Relaxed structures: Ge2N2O

A uniaxial stress strained Ge2N2O along [010]. Positive strain is tensile. The atoms and the rest of the lattice relaxed, so that the only stress is the imposed one.

Ge2N2O (Cmc21), +1% uniaxial strain along [010], relaxed in r2SCAN:
{"group": "Cmc2_1", "cell": {"a": 9.308, "b": 5.832, "c": 5.121}, "sites": [["Ge", "8b", 0.176, 0.1526, 0.4964], ["N", "8b", 0.21, 0.1276, 0.8457], ["O", "4a", 0, 0.2351, 0.4148]]}

Ge2N2O (Cmc21), +2% uniaxial strain along [010], relaxed in r2SCAN:
{"group": "Cmc2_1", "cell": {"a": 9.285, "b": 5.89, "c": 5.115}, "sites": [["Ge", "8b", 0.1768, 0.1514, 0.4962], ["N", "8b", 0.2114, 0.1267, 0.8457], ["O", "4a", 0, 0.2317, 0.4153]]}

Ge2N2O (Cmc21), +2% uniaxial strain along [010], relaxed in PBEsol:
{"group": "Cmc2_1", "cell": {"a": 9.3, "b": 5.9, "c": 5.119}, "sites": [["Ge", "8b", 0.1763, 0.1519, 0.4968], ["N", "8b", 0.2102, 0.1271, 0.8472], ["O", "4a", 0, 0.2358, 0.4111]]}

Ge2N2O (Cmc21), +3% uniaxial strain along [010], relaxed in r2SCAN:
{"group": "Cmc2_1", "cell": {"a": 9.263, "b": 5.948, "c": 5.114}, "sites": [["Ge", "8b", 0.1778, 0.1494, 0.4964], ["N", "8b", 0.2132, 0.1264, 0.8459], ["O", "4a", 0, 0.2248, 0.4143]]}

Ge2N2O (Cmc21), +3% uniaxial strain along [010], relaxed in PBEsol:
{"group": "Cmc2_1", "cell": {"a": 9.275, "b": 5.958, "c": 5.118}, "sites": [["Ge", "8b", 0.1773, 0.1498, 0.497], ["N", "8b", 0.212, 0.1269, 0.8474], ["O", "4a", 0, 0.2292, 0.4102]]}

Ge2N2O (Cmc21), +3% uniaxial strain along [010], relaxed in r2SCAN+D3(BJ)-ATM:
{"group": "Cmc2_1", "cell": {"a": 9.236, "b": 5.923, "c": 5.103}, "sites": [["Ge", "8b", 0.1773, 0.1504, 0.4965], ["N", "8b", 0.2112, 0.1271, 0.8469], ["O", "4a", 0, 0.2299, 0.4122]]}

Ge2N2O (Cmc21), +3% uniaxial strain along [010], other dimensions held, relaxed in r2SCAN:
{"group": "Cmc2_1", "cell": {"a": 9.33, "b": 5.948, "c": 5.124}, "sites": [["Ge", "8b", 0.1777, 0.1493, 0.4962], ["N", "8b", 0.2146, 0.1259, 0.8448], ["O", "4a", 0, 0.2216, 0.417]]}

Ge2N2O (Cmc21), +3% uniaxial strain along [010], other dimensions held, relaxed in PBEsol:
{"group": "Cmc2_1", "cell": {"a": 9.344, "b": 5.958, "c": 5.128}, "sites": [["Ge", "8b", 0.1772, 0.1498, 0.4968], ["N", "8b", 0.2135, 0.1263, 0.8463], ["O", "4a", 0, 0.2258, 0.4128]]}
